Relaxed structures: VPt5

In VPt5, every Pt atom was replaced by Ni, Ir or Au. Each began in the structure of VPt5, and the atoms and the lattice relaxed within its symmetry.

VPt5 (P4/mmm), relaxed in r2SCAN (our DFT code):
{"group": "P4/mmm", "cell": {"a": 2.735, "c": 11.928}, "sites": [["Pt", "1d", 0.5, 0.5, 0.5], ["Pt", "2g", 0, 0, 0.3301], ["Pt", "2h", 0.5, 0.5, 0.1519], ["V", "1a", 0, 0, 0]]}

VPt5 (P4/mmm), relaxed in TM (VASP):
{"group": "P4/mmm", "cell": {"a": 2.726, "c": 11.841}, "sites": [["Pt", "1d", 0.5, 0.5, 0.5], ["Pt", "2g", 0, 0, 0.3304], ["Pt", "2h", 0.5, 0.5, 0.1535], ["V", "1a", 0, 0, 0]]}

VPt5 (P4/mmm), relaxed in HSE06 (our DFT code):
{"group": "P4/mmm", "cell": {"a": 2.715, "c": 11.969}, "sites": [["Pt", "1d", 0.5, 0.5, 0.5], ["Pt", "2g", 0, 0, 0.3299], ["Pt", "2h", 0.5, 0.5, 0.1524], ["V", "1a", 0, 0, 0]]}

VNi5 (P4/mmm), spin-polarized, relaxed in PBEsol (our DFT code):
{"group": "P4/mmm", "cell": {"a": 2.469, "c": 10.552}, "sites": [["Ni", "1d", 0.5, 0.5, 0.5], ["Ni", "2g", 0, 0, 0.3389], ["Ni", "2h", 0.5, 0.5, 0.1727], ["V", "1a", 0, 0, 0]]}

VNi5 (P4/mmm), spin-polarized, relaxed in TM (VASP):
{"group": "P4/mmm", "cell": {"a": 2.477, "c": 10.585}, "sites": [["Ni", "1d", 0.5, 0.5, 0.5], ["Ni", "2g", 0, 0, 0.339], ["Ni", "2h", 0.5, 0.5, 0.1739], ["V", "1a", 0, 0, 0]]}

VNi5 (P4/mmm), spin-polarized, relaxed in HSE06 (our DFT code) (doubtful):
{"group": "P4/mmm", "cell": {"a": 2.532, "c": 10.507}, "sites": [["Ni", "1d", 0.5, 0.5, 0.5], ["Ni", "2g", 0, 0, 0.3355], ["Ni", "2h", 0.5, 0.5, 0.1738], ["V", "1a", 0, 0, 0]]}

VIr5 (P4/mmm), relaxed in PBEsol (our DFT code):
{"group": "P4/mmm", "cell": {"a": 2.698, "c": 11.409}, "sites": [["Ir", "1d", 0.5, 0.5, 0.5], ["Ir", "2g", 0, 0, 0.3332], ["Ir", "2h", 0.5, 0.5, 0.1605], ["V", "1a", 0, 0, 0]]}

VIr5 (P4/mmm), relaxed in TM (VASP):
{"group": "P4/mmm", "cell": {"a": 2.703, "c": 11.431}, "sites": [["Ir", "1d", 0.5, 0.5, 0.5], ["Ir", "2g", 0, 0, 0.3334], ["Ir", "2h", 0.5, 0.5, 0.1612], ["V", "1a", 0, 0, 0]]}

VIr5 (P4/mmm), relaxed in HSE06 (our DFT code):
{"group": "P4/mmm", "cell": {"a": 2.698, "c": 11.378}, "sites": [["Ir", "1d", 0.5, 0.5, 0.5], ["Ir", "2g", 0, 0, 0.3334], ["Ir", "2h", 0.5, 0.5, 0.1603], ["V", "1a", 0, 0, 0]]}

VAu5 (P4/mmm), not the ground state, relaxed in PBEsol (our DFT code) (doubtful):
{"group": "P4/mmm", "cell": {"a": 2.835, "c": 12.182}, "sites": [["Au", "1d", 0.5, 0.5, 0.5], ["Au", "2g", 0, 0, 0.3271], ["Au", "2h", 0.5, 0.5, 0.1508], ["V", "1a", 0, 0, 0]]}

VAu5 (P4/mmm), not the ground state, relaxed in TM (VASP) (doubtful):
{"group": "P4/mmm", "cell": {"a": 2.842, "c": 12.203}, "sites": [["Au", "1d", 0.5, 0.5, 0.5], ["Au", "2g", 0, 0, 0.3275], ["Au", "2h", 0.5, 0.5, 0.1522], ["V", "1a", 0, 0, 0]]}

VAu5 (P4/mmm), not the ground state, relaxed in HSE06 (our DFT code) (doubtful):
{"group": "P4/mmm", "cell": {"a": 2.847, "c": 12.418}, "sites": [["Au", "1d", 0.5, 0.5, 0.5], ["Au", "2g", 0, 0, 0.3266], ["Au", "2h", 0.5, 0.5, 0.1504], ["V", "1a", 0, 0, 0]]}

VIr5 (P4/mmm), held on the lattice of VPt5, relaxed in r2SCAN (our DFT code):
{"group": "P4/mmm", "cell": {"a": 2.735, "c": 11.925}, "sites": [["Ir", "1d", 0.5, 0.5, 0.5], ["Ir", "2g", 0, 0, 0.3342], ["Ir", "2h", 0.5, 0.5, 0.1614], ["V", "1a", 0, 0, 0]]}

VIr5 (P4/mmm), held on the lattice of VPt5, relaxed in PBEsol (our DFT code):
{"group": "P4/mmm", "cell": {"a": 2.724, "c": 11.819}, "sites": [["Ir", "1d", 0.5, 0.5, 0.5], ["Ir", "2g", 0, 0, 0.334], ["Ir", "2h", 0.5, 0.5, 0.1616], ["V", "1a", 0, 0, 0]]}

VIr5 (P4/mmm), held on the lattice of VPt5, relaxed in TM (VASP):
{"group": "P4/mmm", "cell": {"a": 2.726, "c": 11.839}, "sites": [["Ir", "1d", 0.5, 0.5, 0.5], ["Ir", "2g", 0, 0, 0.3341], ["Ir", "2h", 0.5, 0.5, 0.1624], ["V", "1a", 0, 0, 0]]}

VIr5 (P4/mmm), held on the lattice of VPt5, relaxed in HSE06 (our DFT code):
{"group": "P4/mmm", "cell": {"a": 2.716, "c": 11.962}, "sites": [["Ir", "1d", 0.5, 0.5, 0.5], ["Ir", "2g", 0, 0, 0.3342], ["Ir", "2h", 0.5, 0.5, 0.1614], ["V", "1a", 0, 0, 0]]}
